Relaxed structures: NiCu4

Biaxial strain was applied to NiCu4 in the (100) plane. Positive strain is tensile. Indices refer to the conventional cell of the ordered crystal (C2/m). On the cubic axes of the simpler crystal in which Ni and Cu aren't told apart, (100) is of the type {211}. The atoms and the rest of the lattice relaxed, so that the only stress is the imposed one.

NiCu4 (C2/m), -1% biaxial strain in the (100) plane, relaxed in LDA (VASP):
{"group": "C2/m", "cell": {"a": 8.212, "b": 2.452, "c": 6.005, "beta": 118.55}, "sites": [["Cu", "4i", 0.0982, 0.5, 0.3962], ["Cu", "4i", 0.2022, 0, 0.8014], ["Ni", "2a", 0, 0, 0]]}

NiCu4 (C2/m), -0.5% biaxial strain in the (100) plane, relaxed in LDA (VASP):
{"group": "C2/m", "cell": {"a": 8.207, "b": 2.464, "c": 6.035, "beta": 119.03}, "sites": [["Cu", "4i", 0.0983, 0.5, 0.3961], ["Cu", "4i", 0.2022, 0, 0.8014], ["Ni", "2a", 0, 0, 0]]}

NiCu4 (C2/m), +0.5% biaxial strain in the (100) plane, relaxed in LDA (VASP):
{"group": "C2/m", "cell": {"a": 8.205, "b": 2.489, "c": 6.096, "beta": 120.0}, "sites": [["Cu", "4i", 0.0984, 0.5, 0.396], ["Cu", "4i", 0.2021, 0, 0.8015], ["Ni", "2a", 0, 0, 0]]}

NiCu4 (C2/m), +1% biaxial strain in the (100) plane, relaxed in LDA (VASP):
{"group": "C2/m", "cell": {"a": 8.206, "b": 2.501, "c": 6.126, "beta": 120.5}, "sites": [["Cu", "4i", 0.0985, 0.5, 0.3959], ["Cu", "4i", 0.202, 0, 0.8015], ["Ni", "2a", 0, 0, 0]]}

NiCu4 (C2/m), +1% biaxial strain in the (100) plane, other dimensions held, relaxed in LDA (VASP):
{"group": "C2/m", "cell": {"a": 8.227, "b": 2.501, "c": 6.127, "beta": 119.77}, "sites": [["Cu", "4i", 0.0983, 0.5, 0.3957], ["Cu", "4i", 0.2022, 0, 0.8016], ["Ni", "2a", 0, 0, 0]]}
